Relaxed structures: ScIn2N3

Biaxial strain was applied to ScIn2N3 in the (0001) plane. Positive strain is tensile. Indices refer to the conventional cell of the ordered crystal (P3m1). On the cubic axes of the simpler crystal in which Sc and In aren't told apart, (0001) is of the type {111}. The atoms and the rest of the lattice relaxed, so that the only stress is the imposed one.

ScIn2N3 (P3m1), -2% biaxial strain in the (0001) plane, relaxed in r2SCAN (VASP):
{"group": "P3m1", "cell": {"a": 3.447, "c": 8.668}, "sites": [["In", "1b", "1/3", "2/3", 0.6723], ["In", "1c", "2/3", "1/3", 0.3328], ["N", "1a", 0, 0, 0.2411], ["N", "1b", "1/3", "2/3", 0.9228], ["N", "1c", "2/3", "1/3", 0.5813], ["Sc", "1a", 0, 0, 0.9996]]}

ScIn2N3 (P3m1), -2% biaxial strain in the (0001) plane, relaxed in PBEsol (Quantum ESPRESSO):
{"group": "P3m1", "cell": {"a": 3.432, "c": 8.626}, "sites": [["In", "1b", "1/3", "2/3", 0.6733], ["In", "1c", "2/3", "1/3", 0.3323], ["N", "1a", 0, 0, 0.2397], ["N", "1b", "1/3", "2/3", 0.9242], ["N", "1c", "2/3", "1/3", 0.5813], ["Sc", "1a", 0, 0, 0.9993]]}

ScIn2N3 (P3m1), -1% biaxial strain in the (0001) plane, relaxed in r2SCAN (VASP):
{"group": "P3m1", "cell": {"a": 3.483, "c": 8.606}, "sites": [["In", "1b", "1/3", "2/3", 0.6714], ["In", "1c", "2/3", "1/3", 0.3315], ["N", "1a", 0, 0, 0.242], ["N", "1b", "1/3", "2/3", 0.9242], ["N", "1c", "2/3", "1/3", 0.5823], ["Sc", "1a", 0, 0, 0.9987]]}

ScIn2N3 (P3m1), -1% biaxial strain in the (0001) plane, relaxed in PBEsol (Quantum ESPRESSO):
{"group": "P3m1", "cell": {"a": 3.467, "c": 8.562}, "sites": [["In", "1b", "1/3", "2/3", 0.6723], ["In", "1c", "2/3", "1/3", 0.3309], ["N", "1a", 0, 0, 0.2407], ["N", "1b", "1/3", "2/3", 0.9257], ["N", "1c", "2/3", "1/3", 0.5822], ["Sc", "1a", 0, 0, 0.9983]]}

ScIn2N3 (P3m1), +1% biaxial strain in the (0001) plane, relaxed in r2SCAN (VASP):
{"group": "P3m1", "cell": {"a": 3.553, "c": 8.483}, "sites": [["In", "1b", "1/3", "2/3", 0.6696], ["In", "1c", "2/3", "1/3", 0.3289], ["N", "1a", 0, 0, 0.2436], ["N", "1b", "1/3", "2/3", 0.9269], ["N", "1c", "2/3", "1/3", 0.5841], ["Sc", "1a", 0, 0, 0.9968]]}

ScIn2N3 (P3m1), +1% biaxial strain in the (0001) plane, relaxed in PBEsol (Quantum ESPRESSO):
{"group": "P3m1", "cell": {"a": 3.537, "c": 8.434}, "sites": [["In", "1b", "1/3", "2/3", 0.6704], ["In", "1c", "2/3", "1/3", 0.3281], ["N", "1a", 0, 0, 0.2424], ["N", "1b", "1/3", "2/3", 0.9286], ["N", "1c", "2/3", "1/3", 0.5841], ["Sc", "1a", 0, 0, 0.9964]]}

ScIn2N3 (P3m1), +2% biaxial strain in the (0001) plane, relaxed in r2SCAN (VASP):
{"group": "P3m1", "cell": {"a": 3.588, "c": 8.422}, "sites": [["In", "1b", "1/3", "2/3", 0.6688], ["In", "1c", "2/3", "1/3", 0.3277], ["N", "1a", 0, 0, 0.2444], ["N", "1b", "1/3", "2/3", 0.9282], ["N", "1c", "2/3", "1/3", 0.585], ["Sc", "1a", 0, 0, 0.996]]}

ScIn2N3 (P3m1), +2% biaxial strain in the (0001) plane, relaxed in PBEsol (Quantum ESPRESSO):
{"group": "P3m1", "cell": {"a": 3.572, "c": 8.371}, "sites": [["In", "1b", "1/3", "2/3", 0.6696], ["In", "1c", "2/3", "1/3", 0.3267], ["N", "1a", 0, 0, 0.2432], ["N", "1b", "1/3", "2/3", 0.9299], ["N", "1c", "2/3", "1/3", 0.585], ["Sc", "1a", 0, 0, 0.9956]]}

ScIn2N3 (P3m1), +2% biaxial strain in the (0001) plane, other dimensions held, relaxed in r2SCAN (VASP):
{"group": "P3m1", "cell": {"a": 3.588, "c": 8.544}, "sites": [["In", "1b", "1/3", "2/3", 0.6695], ["In", "1c", "2/3", "1/3", 0.3289], ["N", "1a", 0, 0, 0.2435], ["N", "1b", "1/3", "2/3", 0.927], ["N", "1c", "2/3", "1/3", 0.5842], ["Sc", "1a", 0, 0, 0.9969]]}

ScIn2N3 (P3m1), +2% biaxial strain in the (0001) plane, other dimensions held, relaxed in PBEsol (Quantum ESPRESSO):
{"group": "P3m1", "cell": {"a": 3.572, "c": 8.497}, "sites": [["In", "1b", "1/3", "2/3", 0.6703], ["In", "1c", "2/3", "1/3", 0.3281], ["N", "1a", 0, 0, 0.2423], ["N", "1b", "1/3", "2/3", 0.9286], ["N", "1c", "2/3", "1/3", 0.5842], ["Sc", "1a", 0, 0, 0.9965]]}
